Relaxed structures: SrCaZr2O6

In SrCaZr2O6, every Zr atom was replaced by Ti, Sn or Hf. Each began in the structure of SrCaZr2O6, and the atoms and the lattice relaxed within its symmetry.

SrCaZr2O6 (Imm2), relaxed in r2SCAN (VASP):
{"group": "Imm2", "cell": {"a": 5.801, "b": 8.101, "c": 5.768}, "sites": [["Ca", "2a", 0, 0, 0.0248], ["O", "2a", 0, 0, 0.6114], ["O", "2b", 0, 0.5, 0.4131], ["O", "8e", 0.2412, 0.1948, 0.2399], ["Sr", "2b", 0, 0.5, 0.9888], ["Zr", "4d", 0, 0.2499, 0.5011]]}

SrCaZr2O6 (Imm2), relaxed in LDA (ABINIT):
{"group": "Imm2", "cell": {"a": 5.711, "b": 7.969, "c": 5.682}, "sites": [["Ca", "2a", 0, 0, 0.0272], ["O", "2a", 0, 0, 0.6181], ["O", "2b", 0, 0.5, 0.4076], ["O", "8e", 0.2407, 0.1908, 0.2395], ["Sr", "2b", 0, 0.5, 0.9867], ["Zr", "4d", 0, 0.2497, 0.5012]]}

SrCaZr2O6 (Imm2), relaxed in PBE+U (SIESTA):
{"group": "Imm2", "cell": {"a": 5.838, "b": 8.157, "c": 5.806}, "sites": [["Ca", "2a", 0, 0, 0.0246], ["O", "2a", 0, 0, 0.6106], ["O", "2b", 0, 0.5, 0.4149], ["O", "8e", 0.2409, 0.1955, 0.2396], ["Sr", "2b", 0, 0.5, 0.9891], ["Zr", "4d", 0, 0.25, 0.5011]]}

SrCaTi2O6 (Imm2), relaxed in r2SCAN (VASP):
{"group": "Imm2", "cell": {"a": 5.482, "b": 7.711, "c": 5.505}, "sites": [["Ca", "2a", 0, 0, 0.0116], ["O", "2a", 0, 0, 0.5714], ["O", "2b", 0, 0.5, 0.4479], ["O", "8e", 0.2433, 0.2171, 0.2401], ["Sr", "2b", 0, 0.5, 0.9993], ["Ti", "4d", 0, 0.2507, 0.5047]]}

SrCaTi2O6 (Imm2), relaxed in LDA (ABINIT):
{"group": "Imm2", "cell": {"a": 5.392, "b": 7.576, "c": 5.419}, "sites": [["Ca", "2a", 0, 0, 0.0138], ["O", "2a", 0, 0, 0.5798], ["O", "2b", 0, 0.5, 0.4425], ["O", "8e", 0.2421, 0.213, 0.2395], ["Sr", "2b", 0, 0.5, 0.9981], ["Ti", "4d", 0, 0.2505, 0.5039]]}

SrCaTi2O6 (Imm2), relaxed in PBE+U (SIESTA):
{"group": "Imm2", "cell": {"a": 5.553, "b": 7.805, "c": 5.57}, "sites": [["Ca", "2a", 0, 0, 0.0121], ["O", "2a", 0, 0, 0.5767], ["O", "2b", 0, 0.5, 0.4451], ["O", "8e", 0.2428, 0.2148, 0.2412], ["Sr", "2b", 0, 0.5, 0.9978], ["Ti", "4d", 0, 0.2502, 0.5017]]}

SrCaSn2O6 (Imm2), relaxed in PBE+U (SIESTA):
{"group": "Imm2", "cell": {"a": 5.791, "b": 8.152, "c": 5.805}, "sites": [["Ca", "2a", 0, 0, 0.0246], ["O", "2a", 0, 0, 0.6135], ["O", "2b", 0, 0.5, 0.4095], ["O", "8e", 0.2403, 0.1907, 0.2404], ["Sn", "4d", 0, 0.2499, 0.5013], ["Sr", "2b", 0, 0.5, 0.988]]}

SrCaHf2O6 (Imm2), relaxed in LDA (ABINIT):
{"group": "Imm2", "cell": {"a": 5.654, "b": 7.893, "c": 5.633}, "sites": [["Ca", "2a", 0, 0, 0.0243], ["Hf", "4d", 0, 0.2497, 0.5009], ["O", "2a", 0, 0, 0.6109], ["O", "2b", 0, 0.5, 0.4143], ["O", "8e", 0.241, 0.1953, 0.2399], ["Sr", "2b", 0, 0.5, 0.9892]]}

SrCaHf2O6 (Imm2), relaxed in PBE+U (SIESTA):
{"group": "Imm2", "cell": {"a": 5.801, "b": 8.11, "c": 5.773}, "sites": [["Ca", "2a", 0, 0, 0.0224], ["Hf", "4d", 0, 0.25, 0.5008], ["O", "2a", 0, 0, 0.6055], ["O", "2b", 0, 0.5, 0.4192], ["O", "8e", 0.2413, 0.1985, 0.2401], ["Sr", "2b", 0, 0.5, 0.9907]]}

SrCaTi2O6 (Imm2), held on the lattice of SrCaZr2O6, relaxed in r2SCAN (VASP):
{"group": "Imm2", "cell": {"a": 5.801, "b": 8.1, "c": 5.768}, "sites": [["Ca", "2a", 0, 0, 0.0803], ["O", "2a", 0, 0, 0.4968], ["O", "2b", 0, 0.5, 0.4605], ["O", "8e", 0.249, 0.2676, 0.7227], ["Sr", "2b", 0, 0.5, 0.0227], ["Ti", "4d", 0, 0.2546, 0.5244]]}

SrCaTi2O6 (Imm2), held on the lattice of SrCaZr2O6, relaxed in LDA (ABINIT):
{"group": "Imm2", "cell": {"a": 5.711, "b": 7.969, "c": 5.682}, "sites": [["Ca", "2a", 0, 0, 0.0856], ["O", "2a", 0, 0, 0.4989], ["O", "2b", 0, 0.5, 0.4568], ["O", "8e", 0.2487, 0.2303, 0.2229], ["Sr", "2b", 0, 0.5, 0.0224], ["Ti", "4d", 0, 0.2549, 0.5224]]}

SrCaTi2O6 (Imm2), held on the lattice of SrCaZr2O6, relaxed in PBE+U (SIESTA):
{"group": "Imm2", "cell": {"a": 5.838, "b": 8.157, "c": 5.805}, "sites": [["Ca", "2a", 0, 0, 0.0769], ["O", "2a", 0, 0, 0.505], ["O", "2b", 0, 0.5, 0.457], ["O", "8e", 0.2484, 0.2288, 0.2265], ["Sr", "2b", 0, 0.5, 0.0165], ["Ti", "4d", 0, 0.2543, 0.5194]]}
